Relaxed structures: CaIr2

One point defect at a time was put into CaIr2: Ca vacancy; Ir-on-Ca antisite; B interstitial. The perfect cell has 24 atoms. Its lattice was held, and the atoms relaxed.

A neutral Ca vacancy in CaIr2 (Fd-3m), 24-atom cell, relaxed in PBEsol (GPAW):
{"group": "P-43m", "cell": {"a": 7.487}, "sites": [["Ca", "3c", 0, 0.5, 0.5], ["Ca", "4e", 0.2445, 0.2445, 0.2445], ["Ir", "4e", 0.3769, 0.3769, 0.6231], ["Ir", "12i", 0.1203, 0.1203, 0.6365]]}

A neutral Ir-on-Ca antisite in CaIr2 (Fd-3m), 24-atom cell, relaxed in PBEsol (GPAW):
{"group": "R3m", "cell": {"a": 10.589, "c": 12.968}, "sites": [["Ca", "3a", 0, 0, 0.4958], ["Ca", "9b", 0.0053, 0.5027, 0.5017], ["Ca", "9b", 0.1668, 0.3337, 0.0864], ["Ir", "3a", 0, 0, 0.1355], ["Ir", "3a", 0, 0, 0.7159], ["Ir", "9b", 0.0846, 0.1691, 0.2937], ["Ir", "9b", 0.1611, 0.0805, 0.9592], ["Ir", "9b", 0.1775, 0.355, 0.4637], ["Ir", "18c", 0.0014, 0.2418, 0.631]]}

A neutral B interstitial in CaIr2 (Fd-3m), 24-atom cell, relaxed in PBEsol (GPAW):
25
Lattice="0 -7.4873 0 -7.4873 0 0 0 0 -7.4873" pbc="T T T"
Ca -3.847 -7.384 -7.369
Ir -6.594 -6.525 -6.496
Ir -4.706 -4.637 -6.496
Ir -2.931 -2.794 -6.458
Ir -0.95 -0.813 -6.458
Ca -1.92 -5.639 -5.558
Ca -5.592 -1.824 -5.558
Ir -0.772 -2.972 -5.136
Ir -4.685 -6.546 -4.577
Ir -6.498 -4.733 -4.606
Ir -2.586 -1.157 -4.35
Ca -0.028 -7.47 -3.641
Ca -3.761 -3.716 -3.641
B -1.193 -2.551 -3.333
Ir -2.857 -6.502 -2.757
Ir -1.04 -4.597 -2.812
Ir -6.634 -2.704 -2.812
Ir -4.729 -0.886 -2.757
Ca -5.65 -5.581 -1.819
Ca -2.095 -1.648 -1.394
Ir -0.948 -6.444 -0.893
Ir -2.894 -4.695 -0.876
Ir -4.787 -2.795 -0.893
Ir -6.536 -0.85 -0.876
Ca 0 -3.744 -0.153
